Relaxed structures: ScVGaAs

Hydrostatic pressure was applied to ScVGaAs. The atoms and the lattice relaxed at each pressure.

ScVGaAs (Pmn21), at 4 GPa, relaxed in PBEsol (VASP):
{"group": "Pmn2_1", "cell": {"a": 3.69, "b": 6.632, "c": 5.11}, "sites": [["As", "2a", 0, 0.2235, 0.8463], ["Ga", "2a", 0, 0.683, 0.6622], ["Sc", "2a", 0, 0.0753, 0.3657], ["V", "2a", 0, 0.5736, 0.1257]]}

ScVGaAs (Pmn21), at 8 GPa, relaxed in PBEsol (VASP):
{"group": "Pmn2_1", "cell": {"a": 3.661, "b": 6.563, "c": 5.066}, "sites": [["As", "2a", 0, 0.2229, 0.8464], ["Ga", "2a", 0, 0.6835, 0.6618], ["Sc", "2a", 0, 0.0753, 0.3658], ["V", "2a", 0, 0.5738, 0.1259]]}

ScVGaAs (Pmn21), at 12 GPa, relaxed in PBEsol (VASP):
{"group": "Pmn2_1", "cell": {"a": 3.636, "b": 6.502, "c": 5.026}, "sites": [["As", "2a", 0, 0.2225, 0.8465], ["Ga", "2a", 0, 0.684, 0.6616], ["Sc", "2a", 0, 0.0753, 0.3659], ["V", "2a", 0, 0.5741, 0.1261]]}

ScVGaAs (Pmn21), at 16 GPa, relaxed in PBEsol (VASP) (doubtful):
{"group": "Pmn2_1", "cell": {"a": 3.612, "b": 6.445, "c": 4.991}, "sites": [["As", "2a", 0, 0.2221, 0.8465], ["Ga", "2a", 0, 0.6845, 0.6613], ["Sc", "2a", 0, 0.0753, 0.3659], ["V", "2a", 0, 0.5742, 0.1263]]}
